Computed properties of Sr4MgZnN4 (Cmmm)

Sr4MgZnN4 was derived from Sr2ZnN2 (I4/mmm) by replacing 50% of the Zn by Mg in an ordered pattern.

Method
We optimised the atoms and lattice with plane-wave r2SCAN in VASP, keeping the symmetry. We then ran the hybrid HSE06@PBE (GPAW) on the result. For comparison we relaxed it with PBEsol (VASP) and LDA+U (Quantum ESPRESSO; U = 6.5 eV on Zn 3d with ortho-atomic projectors).

Computing times, on virtual CPUs of a shared Intel Xeon server
Method | k-points | One run
r2SCAN (VASP) | 5×5×5 | not given
r2SCAN (GPAW) | 5×5×5 | 17 min on 8 CPUs
PBEsol (VASP) | 5×5×5 | not given
LDA+U (Quantum ESPRESSO) | 5×5×5 | not given
SCAN (VASP) | 5×5×5 | not given
HSE06@PBE (GPAW) | 3×3×3 | 3.1 min on 4 CPUs
One run is the wall time to compute the 10-atom cell from scratch, at fixed geometry with those k-points, plus any analysis of its bands, orbitals and charges, which differs between methods.

Structure
data_Sr4MgZnN4
_symmetry_space_group_name_H-M 'Cmmm'
_symmetry_Int_Tables_number 65
_cell_length_a 5.443
_cell_length_b 13.254
_cell_length_c 5.439
_cell_angle_alpha 90
_cell_angle_beta 90
_cell_angle_gamma 90
loop_
_atom_site_label
_atom_site_fract_x
_atom_site_fract_y
_atom_site_fract_z
N1 0 0.3611 0.5
N2 0 0.1466 0
Mg1 0 0 0
Zn1 0 0.5 0.5
Sr1 0 0.1637 0.5
Sr2 0 0.3389 0

Sr has 5 N at 2.55 to 2.74 Å.

Stability
At 0 K, PBEsol finds no imaginary vibration at the zone centre. Its r2SCAN energy of mixing from Sr2ZnN2 and Sr2MgN2 in the I4/mmm structure is +7 meV/atom.

Properties
Property | Method and value
Band gap (eV) | r2SCAN gives 0.49, HSE06@PBE gives 1.04, PBEsol gives 0.13, LDA+U gives 0.13
Formation energy (eV/atom) | r2SCAN gives −0.706, PBEsol gives −0.620
Volume per atom (Å³) | r2SCAN gives 19.62, PBEsol gives 19.16, LDA+U gives 18.47
Bulk modulus (GPa) | PBEsol gives 69
Harmonic-mean electron mass (m_e) | r2SCAN gives 0.272
Harmonic-mean hole mass (m_e) | r2SCAN gives 0.77
Shear modulus (GPa) | PBEsol gives 35

In r2SCAN the gap is direct in this ordered cell; the valence edge is mainly N p.